Relaxed structures: SiGe

One point defect at a time was put into SiGe: Si vacancy (next to 3 Ge and 1 Si); Ge vacancy (next to 1 Ge and 3 Si); Ge vacancy (next to 4 Si). The perfect cell has 32 atoms. Its lattice was held, and the atoms relaxed.

A neutral Si vacancy (next to 3 Ge and 1 Si) in SiGe (Pmm2), 32-atom cell, spin-polarized, relaxed in PBE (GPAW):
31
Lattice="0 7.9405 5.5991 0 -7.9405 5.5991 7.9509 0 5.5991" pbc="T T T"
Si 0.03 -3.959 2.836
Ge 0.018 -0.022 2.902
Ge 3.957 -0.022 2.902
Ge 1.988 -3.889 4.316
Si 1.988 -0.022 4.34
Si 5.977 -0.018 4.251
Si 5.948 -1.973 5.594
Si 1.988 1.978 5.596
Ge 0.145 -1.997 6.826
Ge 3.831 -1.997 6.826
Ge 0.015 -5.945 6.988
Ge 3.961 -5.945 6.988
Ge 0.009 2.004 7.003
Ge 3.967 2.004 7.003
Ge 0.002 5.933 7.009
Ge 3.973 5.933 7.009
Si 0.022 -3.932 8.329
Si 3.954 -3.932 8.329
Ge 0.017 -0.042 8.407
Ge 3.958 -0.042 8.407
Si 3.945 3.981 8.435
Ge 1.988 -3.961 9.756
Ge 5.95 -3.953 9.768
Si 1.988 -0.012 9.827
Ge 5.976 3.987 9.768
Si 5.949 -0.018 9.85
Si 5.963 -5.974 11.18
Si 1.988 -1.967 11.184
Si 5.978 -1.973 11.193
Si 1.988 1.955 11.176
Si 5.963 1.966 11.18

A neutral Ge vacancy (next to 1 Ge and 3 Si) in SiGe (Pmm2), 32-atom cell, relaxed in PBE (GPAW):
31
Lattice="0 7.9405 5.5991 0 -7.9405 5.5991 7.9509 0 5.5991" pbc="T T T"
Ge 0 0.136 2.778
Ge 4.027 -0.022 2.862
Si 1.962 -0.014 4.201
Ge 1.974 3.994 4.238
Si 5.985 -0.021 4.308
Si 1.588 -1.968 5.525
Si 1.967 -5.921 5.574
Si 1.97 1.916 5.582
Si 5.839 -1.963 5.656
Ge 0 -5.654 6.991
Ge 3.709 -1.997 6.96
Ge 0 1.733 7.006
Ge 3.978 1.998 6.981
Ge 0 5.936 6.983
Si 0 3.843 8.315
Si 3.922 -3.951 8.381
Si 0 -3.546 8.44
Si 4.029 3.99 8.381
Ge 0 -0.466 8.488
Ge 3.924 -0.022 8.461
Ge 5.98 -3.953 9.725
Ge 1.97 3.988 9.725
Si 5.988 -0.014 9.8
Ge 5.977 3.994 9.837
Si 1.966 -0.021 9.907
Si 6.363 -1.968 11.124
Si 5.983 -5.921 11.174
Si 5.981 1.916 11.182
Si 2.112 -1.963 11.255
Ge 4.242 -1.997 12.559
Ge 3.973 1.998 12.58
